Relaxed structures: Fe3Pd

Films of Fe3Pd with (010) faces were cut to different thicknesses. Each has the bulk's composition, and bare surfaces. Indices refer to the conventional cell of the ordered crystal (Cmmm). On the cubic axes of the simpler crystal in which Fe and Pd aren't told apart, (010) is of the type {110}. The in-plane lattice was held at the bulk's, and all atoms relaxed.

Fe3Pd (Cmmm), spin-polarized, relaxed in PBE (VASP):
{"group": "Cmmm", "cell": {"a": 3.023, "b": 4.196, "c": 8.15}, "sites": [["Fe", "2d", 0, 0, 0.5], ["Fe", "4l", 0, 0.5, 0.2627], ["Pd", "2a", 0, 0, 0]]}

The (010) surface of Fe3Pd (Cmmm), 4.2 Å film, spin-polarized, relaxed in PBE (VASP):
8
Lattice="8.15 0 0 0 3.0231 0 0 0 15.0979" pbc="T T F"
Pd 0 1.512 6.415
Fe 2.142 0 6.621
Fe 6.008 0 6.621
Fe 4.075 1.512 6.563
Fe 4.075 0 8.535
Fe 2.142 1.512 8.477
Fe 6.008 1.512 8.477
Pd 0 0 8.682

The (010) surface of Fe3Pd (Cmmm), 6.3 Å film, spin-polarized, relaxed in PBE (VASP):
12
Lattice="8.15 0 0 0 3.0231 0 0 0 17.1959" pbc="T T F"
Pd 0 1.512 6.315
Fe 2.134 0 6.647
Fe 6.016 0 6.647
Fe 4.075 1.512 6.634
Pd 0 0 8.598
Fe 4.075 0 8.598
Fe 2.111 1.512 8.598
Fe 6.039 1.512 8.598
Fe 2.134 0 10.549
Fe 6.016 0 10.549
Fe 4.075 1.512 10.562
Pd 0 1.512 10.881

The (010) surface of Fe3Pd (Cmmm), 8.4 Å film, spin-polarized, relaxed in PBE (VASP):
16
Lattice="8.15 0 0 0 3.0231 0 0 0 19.2938" pbc="T T F"
Pd 0 1.512 6.181
Fe 2.12 0 6.733
Fe 6.03 0 6.733
Fe 4.075 1.512 6.686
Pd 0 0 8.494
Fe 4.075 0 8.65
Fe 2.113 1.512 8.651
Fe 6.037 1.512 8.651
Fe 2.113 0 10.643
Fe 6.037 0 10.643
Fe 4.075 1.512 10.643
Pd 0 1.512 10.8
Fe 4.075 0 12.608
Fe 2.12 1.512 12.56
Fe 6.03 1.512 12.56
Pd 0 0 13.113
